Relaxed structures: ZrTi2C3

Shear strain was applied to ZrTi2C3 between [100] and [001]. The strain is the decrease of the right angle between them, in hundredths of a radian. Indices refer to the conventional cell of the ordered crystal (Immm). On the cubic axes of the simpler crystal in which Zr and Ti aren't told apart, [001] is of the type <110> and [100] is of the type <110>. Only the atoms relaxed in the strained cells.

ZrTi2C3 (Immm), +1.2% shear strain between [100] and [001], relaxed in r2SCAN (VASP):
{"group": "C2/m", "cell": {"a": 9.951, "b": 4.488, "c": 3.161, "beta": 107.83}, "sites": [["C", "2b", 0, 0.5, 0], ["C", "4i", 0.1749, 0, 0.6742], ["Ti", "4i", 0.1673, 0.5, 0.6676], ["Zr", "2a", 0, 0, 0]]}

ZrTi2C3 (Immm), +1.2% shear strain between [100] and [001], relaxed in PBEsol (VASP):
{"group": "C2/m", "cell": {"a": 9.863, "b": 4.446, "c": 3.134, "beta": 107.84}, "sites": [["C", "2b", 0, 0.5, 0], ["C", "4i", 0.1751, 0, 0.6744], ["Ti", "4i", 0.1671, 0.5, 0.6674], ["Zr", "2a", 0, 0, 0]]}

ZrTi2C3 (Immm), +2.4% shear strain between [100] and [001], relaxed in r2SCAN (VASP):
{"group": "C2/m", "cell": {"a": 9.915, "b": 4.488, "c": 3.161, "beta": 107.21}, "sites": [["C", "2b", 0, 0.5, 0], ["C", "4i", 0.1749, 0, 0.6735], ["Ti", "4i", 0.1673, 0.5, 0.6679], ["Zr", "2a", 0, 0, 0]]}

ZrTi2C3 (Immm), +2.4% shear strain between [100] and [001], relaxed in PBEsol (VASP):
{"group": "C2/m", "cell": {"a": 9.827, "b": 4.446, "c": 3.134, "beta": 107.22}, "sites": [["C", "2b", 0, 0.5, 0], ["C", "4i", 0.1751, 0, 0.6738], ["Ti", "4i", 0.1671, 0.5, 0.6677], ["Zr", "2a", 0, 0, 0]]}

ZrTi2C3 (Immm), +3.6% shear strain between [100] and [001], relaxed in r2SCAN (VASP):
{"group": "C2/m", "cell": {"a": 9.88, "b": 4.488, "c": 3.161, "beta": 106.59}, "sites": [["C", "2b", 0, 0.5, 0], ["C", "4i", 0.1749, 0, 0.6728], ["Ti", "4i", 0.1673, 0.5, 0.6683], ["Zr", "2a", 0, 0, 0]]}

ZrTi2C3 (Immm), +3.6% shear strain between [100] and [001], relaxed in PBEsol (VASP):
{"group": "C2/m", "cell": {"a": 9.792, "b": 4.446, "c": 3.135, "beta": 106.6}, "sites": [["C", "2b", 0, 0.5, 0], ["C", "4i", 0.1751, 0, 0.6731], ["Ti", "4i", 0.1671, 0.5, 0.668], ["Zr", "2a", 0, 0, 0]]}
